Relaxed structures from a DFT study of P on Al's site in AlN (P63mc); neutral

They can include metastable forms, forms that only their symmetry keeps from distorting, and reference structures, such as a clean host or a free molecule. Many lattices were held, and may come from another functional.

A supercell with the defect (35 Al, 36 N and 1 P atoms), relaxed in r2SCAN:
72
Lattice="9.3154 0 0 4.6577 8.0673 0 0 0 9.952" pbc="T T T"
Al 4.658 4.482 0.017
Al 9.316 7.171 0.019
N 3.082 1.779 1.882
N 6.229 1.78 1.882
N 4.655 4.48 1.907
N 7.781 4.468 1.882
N 10.846 4.468 1.882
N 6.207 7.193 1.882
N 9.313 7.169 1.905
N 12.419 7.193 1.882
Al 4.658 0.9 2.482
Al 3.092 3.578 2.486
Al 6.224 3.578 2.486
Al 4.658 6.29 2.486
Al 7.76 6.273 2.482
Al 10.871 6.273 2.482
Al 1.567 0.888 2.604
Al 7.749 0.888 2.604
Al 9.315 3.602 2.604
N 9.313 1.791 2.722
N 4.66 0.904 4.376
N 3.106 3.587 4.385
N 6.215 3.587 4.385
N 4.66 6.279 4.385
N 7.761 6.274 4.376
N 10.875 6.274 4.376
N 1.665 0.835 4.502
N 7.656 0.835 4.502
N 9.318 3.714 4.502
Al 9.316 1.793 4.711
Al 3.137 1.796 5.002
Al 6.179 1.796 5.002
Al 4.658 4.482 4.967
Al 7.745 4.508 5.002
Al 10.886 4.508 5.002
Al 6.224 7.143 5.002
Al 12.407 7.143 5.002
Al 9.316 7.171 4.959
N 9.313 1.791 6.723
N 3.125 1.805 6.895
N 6.186 1.805 6.895
N 4.655 4.48 6.873
N 7.737 4.492 6.895
N 10.889 4.492 6.895
N 6.207 7.143 6.895
N 12.42 7.142 6.895
N 9.313 7.169 6.871
Al 1.526 0.912 7.303
Al 7.789 0.911 7.303
Al 9.315 3.555 7.303
Al 4.658 0.892 7.471
Al 3.114 3.591 7.47
Al 6.201 3.59 7.47
Al 4.658 6.264 7.47
Al 7.766 6.276 7.471
Al 10.865 6.277 7.471
N 1.445 0.962 9.243
N 7.875 0.962 9.242
N 9.318 3.461 9.243
N 4.66 0.895 9.373
N 3.11 3.589 9.369
N 6.211 3.589 9.369
N 4.66 6.274 9.369
N 7.768 6.278 9.373
N 10.868 6.278 9.373
Al 3.084 1.803 9.943
Al 6.232 1.803 9.943
P 9.315 1.793 9.877
Al 7.765 4.458 9.943
Al 10.866 4.458 9.943
Al 6.191 7.185 9.943
Al 12.44 7.185 9.943

A supercell with the defect (95 Al, 96 N and 1 P atoms), relaxed in r2SCAN:
192
Lattice="12.4205 0 0 6.2102 10.7565 0 0 0 14.928" pbc="T T T"
Al 3.08 1.806 0.008
Al 6.21 1.792 -0.001
Al 9.341 1.806 0.008
Al 4.654 4.48 0.006
Al 7.766 4.48 0.006
Al 10.869 4.453 0.009
Al 13.972 4.453 0.008
Al 6.21 7.175 0.006
Al 9.316 7.172 0
Al 12.421 7.166 0.009
Al 15.525 7.172 -0.001
Al 7.739 9.875 0.009
Al 10.864 9.863 0.009
Al 13.978 9.863 0.008
Al 17.103 9.875 0.008
N 3.079 1.781 1.896
N 6.21 1.79 1.893
N 9.341 1.781 1.896
N 4.648 4.476 1.902
N 7.772 4.476 1.903
N 10.89 4.465 1.897
N 13.95 4.465 1.896
N 6.21 7.182 1.903
N 9.317 7.172 1.893
N 12.42 7.169 1.902
N 15.523 7.172 1.893
N 7.759 9.887 1.897
N 10.866 9.86 1.902
N 13.974 9.86 1.902
N 17.081 9.887 1.896
Al 4.653 0.898 2.495
Al 7.768 0.898 2.495
Al 3.089 3.576 2.505
Al 6.21 3.584 2.492
Al 9.332 3.576 2.505
Al 4.656 6.275 2.491
Al 7.764 6.276 2.492
Al 10.869 6.269 2.495
Al 13.972 6.269 2.495
Al 6.21 8.983 2.505
Al 9.311 8.967 2.495
Al 12.421 8.964 2.498
Al 15.53 8.967 2.494
Al 1.564 0.89 2.628
Al 10.856 0.89 2.628
Al 12.421 3.599 2.629
N 12.42 1.792 2.747
N 4.674 0.9 4.389
N 7.747 0.9 4.389
N 3.105 3.585 4.402
N 6.211 3.587 4.389
N 9.317 3.585 4.402
N 4.659 6.275 4.389
N 7.762 6.275 4.389
N 10.857 6.287 4.389
N 13.984 6.288 4.389
N 9.321 8.948 4.389
N 15.52 8.948 4.389
N 6.211 8.966 4.402
N 12.421 8.964 4.393
N 1.667 0.832 4.522
N 10.755 0.831 4.522
N 12.421 3.717 4.522
Al 12.42 1.793 4.757
Al 3.14 1.793 5.028
Al 6.21 1.794 4.984
Al 9.28 1.793 5.028
Al 4.66 4.483 4.982
Al 7.761 4.483 4.982
Al 10.85 4.512 5.028
Al 13.991 4.512 5.028
Al 6.21 7.169 4.982
Al 9.314 7.17 4.984
Al 12.42 7.168 4.979
Al 15.527 7.17 4.984
Al 7.78 9.83 5.028
Al 17.061 9.83 5.028
Al 10.865 9.861 4.979
Al 13.975 9.861 4.979
N 12.42 1.792 6.823
N 3.131 1.806 6.915
N 6.21 1.794 6.884
N 9.289 1.806 6.915
N 4.664 4.486 6.881
N 7.755 4.486 6.881
N 10.843 4.498 6.914
N 13.997 4.498 6.915
N 6.21 7.163 6.881
N 9.314 7.17 6.884
N 12.42 7.17 6.881
N 15.526 7.17 6.884
N 7.764 9.83 6.914
N 17.076 9.83 6.915
N 10.867 9.86 6.881
N 13.973 9.86 6.881
Al 1.543 0.902 7.407
Al 10.878 0.902 7.408
Al 12.421 3.574 7.407
Al 4.666 0.894 7.479
Al 7.755 0.894 7.479
Al 3.118 3.593 7.482
Al 6.21 3.586 7.471
Al 9.303 3.593 7.482
Al 4.658 6.275 7.471
Al 7.763 6.275 7.471
Al 10.866 6.283 7.479
Al 13.975 6.283 7.479
Al 6.21 8.949 7.482
Al 9.322 8.958 7.479
Al 12.421 8.964 7.465
Al 15.519 8.958 7.479
N 1.561 0.892 9.332
N 10.86 0.892 9.333
N 12.421 3.596 9.332
N 4.667 0.891 9.376
N 7.754 0.891 9.376
N 3.115 3.592 9.375
N 6.211 3.585 9.374
N 9.307 3.592 9.375
N 4.658 6.275 9.374
N 7.764 6.275 9.374
N 10.869 6.286 9.376
N 13.973 6.286 9.376
N 6.211 8.953 9.375
N 9.325 8.959 9.376
N 12.421 8.964 9.368
N 15.517 8.959 9.376
Al 3.108 1.792 9.923
Al 9.313 1.792 9.923
Al 12.421 1.793 9.863
Al 10.868 4.485 9.923
Al 13.973 4.485 9.923
Al 7.765 9.858 9.923
Al 17.076 9.858 9.923
Al 6.21 1.793 9.963
Al 4.661 4.484 9.96
Al 7.76 4.484 9.96
Al 6.21 7.167 9.96
Al 9.315 7.171 9.963
Al 12.421 7.176 9.959
Al 15.526 7.171 9.963
Al 10.872 9.858 9.959
Al 13.969 9.858 9.959
N 3.106 1.794 11.831
N 9.313 1.794 11.831
N 12.42 1.792 11.753
N 10.865 4.482 11.831
N 13.975 4.482 11.831
N 7.762 9.857 11.831
N 17.078 9.857 11.831
N 6.21 1.792 11.865
N 4.659 4.482 11.86
N 7.761 4.482 11.86
N 6.21 7.169 11.86
N 9.315 7.171 11.865
N 12.42 7.172 11.859
N 15.525 7.171 11.865
N 10.869 9.859 11.859
N 13.972 9.859 11.859
Al 1.538 0.905 12.329
Al 10.883 0.905 12.329
Al 12.42 3.569 12.33
Al 4.651 0.897 12.435
Al 7.769 0.897 12.435
Al 3.103 3.585 12.424
Al 6.21 3.586 12.447
Al 9.317 3.585 12.424
Al 4.659 6.274 12.447
Al 7.762 6.274 12.447
Al 10.871 6.269 12.435
Al 13.97 6.269 12.435
Al 6.21 8.966 12.424
Al 9.312 8.969 12.435
Al 12.421 8.964 12.446
Al 15.529 8.969 12.435
N 1.439 0.963 14.242
N 10.983 0.963 14.242
N 12.421 3.453 14.242
N 4.63 0.901 14.339
N 7.792 0.901 14.339
N 3.097 3.581 14.33
N 6.211 3.585 14.344
N 9.324 3.581 14.33
N 10.879 6.249 14.34
N 13.963 6.249 14.339
N 4.658 6.275 14.345
N 7.764 6.275 14.345
N 6.211 8.973 14.33
N 9.299 8.987 14.34
N 12.421 8.964 14.346
N 15.544 8.987 14.339
P 12.421 1.793 14.879

A supercell with the defect (35 Al, 36 N and 1 P atoms), relaxed in HSE06 with r2SCAN's correction to the forces for the k-mesh:
72
Lattice="9.3133 0 0 4.6567 8.0656 0 0 0 9.9491" pbc="T T T"
Al 4.657 4.481 0.017
Al 9.314 7.17 0.02
N 3.081 1.779 1.88
N 6.227 1.779 1.88
N 4.654 4.479 1.907
N 7.779 4.467 1.881
N 10.843 4.467 1.88
N 6.206 7.191 1.88
N 9.311 7.167 1.905
N 12.416 7.191 1.88
Al 4.657 0.9 2.481
Al 3.091 3.577 2.485
Al 6.222 3.577 2.485
Al 4.657 6.289 2.485
Al 7.758 6.271 2.481
Al 10.869 6.271 2.481
Al 1.566 0.888 2.602
Al 7.747 0.888 2.602
Al 9.313 3.601 2.602
N 9.311 1.79 2.721
N 4.659 0.904 4.375
N 3.105 3.586 4.384
N 6.213 3.586 4.384
N 4.66 6.278 4.384
N 7.759 6.273 4.375
N 10.873 6.273 4.374
N 1.665 0.835 4.5
N 7.654 0.835 4.5
N 9.316 3.714 4.5
Al 9.314 1.793 4.707
Al 3.136 1.795 5
Al 6.178 1.795 5
Al 4.657 4.481 4.965
Al 7.744 4.507 5
Al 10.884 4.507 5
Al 6.223 7.142 5
Al 12.405 7.142 5
Al 9.314 7.17 4.957
N 9.311 1.79 6.72
N 3.124 1.804 6.894
N 6.185 1.804 6.894
N 4.654 4.479 6.871
N 7.736 4.491 6.894
N 10.886 4.491 6.894
N 6.206 7.142 6.894
N 12.416 7.141 6.894
N 9.311 7.167 6.869
Al 1.524 0.912 7.303
Al 7.789 0.912 7.303
Al 9.313 3.552 7.303
Al 4.656 0.892 7.469
Al 3.113 3.59 7.468
Al 6.2 3.59 7.468
Al 4.657 6.263 7.468
Al 7.765 6.275 7.469
Al 10.862 6.275 7.469
N 1.437 0.966 9.242
N 7.881 0.966 9.242
N 9.316 3.451 9.243
N 4.659 0.895 9.371
N 3.11 3.588 9.366
N 6.209 3.588 9.366
N 4.659 6.273 9.366
N 7.767 6.277 9.37
N 10.865 6.277 9.37
Al 3.082 1.803 9.939
Al 6.232 1.803 9.939
P 9.313 1.792 9.875
Al 7.764 4.456 9.94
Al 10.863 4.456 9.94
Al 6.189 7.184 9.939
Al 12.438 7.184 9.939

A supercell with the defect (35 Al, 36 N and 1 P atoms), relaxed in PBEsol with r2SCAN's correction to the forces for the k-mesh:
72
Lattice="9.3391 0 0 4.6695 8.0879 0 0 0 9.9644" pbc="T T T"
Al 4.67 4.494 0.017
Al 9.34 7.19 0.019
N 3.09 1.783 1.883
N 6.244 1.784 1.883
N 4.667 4.491 1.912
N 7.8 4.479 1.884
N 10.873 4.479 1.883
N 6.223 7.211 1.883
N 9.336 7.187 1.909
N 12.45 7.211 1.883
Al 4.669 0.903 2.483
Al 3.099 3.587 2.487
Al 6.239 3.587 2.487
Al 4.669 6.306 2.487
Al 7.778 6.288 2.483
Al 10.899 6.288 2.483
Al 1.574 0.889 2.604
Al 7.765 0.889 2.603
Al 9.339 3.615 2.604
N 9.336 1.795 2.72
N 4.672 0.907 4.381
N 3.114 3.596 4.391
N 6.231 3.596 4.391
N 4.673 6.296 4.391
N 7.78 6.29 4.381
N 10.904 6.29 4.381
N 1.668 0.839 4.509
N 7.677 0.839 4.509
N 9.342 3.722 4.509
Al 9.339 1.798 4.719
Al 3.146 1.801 5.008
Al 6.194 1.801 5.008
Al 4.67 4.494 4.971
Al 7.764 4.52 5.008
Al 10.915 4.52 5.008
Al 6.24 7.16 5.008
Al 9.34 7.19 4.963
Al 12.44 7.16 5.008
N 9.336 1.795 6.728
N 3.133 1.81 6.907
N 6.201 1.809 6.907
N 4.667 4.491 6.881
N 7.756 4.503 6.907
N 10.916 4.503 6.907
N 6.222 7.16 6.906
N 9.336 7.187 6.878
N 12.451 7.16 6.906
Al 1.529 0.914 7.313
Al 7.81 0.914 7.313
Al 9.339 3.562 7.314
Al 4.669 0.893 7.48
Al 3.123 3.6 7.48
Al 6.216 3.6 7.48
Al 4.67 6.279 7.48
Al 7.787 6.293 7.48
Al 10.891 6.293 7.48
N 1.447 0.967 9.258
N 7.898 0.966 9.257
N 9.342 3.466 9.258
N 4.672 0.897 9.386
N 3.119 3.599 9.382
N 6.226 3.599 9.382
N 4.673 6.29 9.382
N 7.789 6.295 9.386
N 10.895 6.295 9.386
P 9.34 1.797 9.909
Al 3.09 1.806 9.952
Al 6.249 1.806 9.952
Al 7.787 4.469 9.953
Al 10.892 4.469 9.952
Al 6.208 7.205 9.952
Al 12.471 7.205 9.952
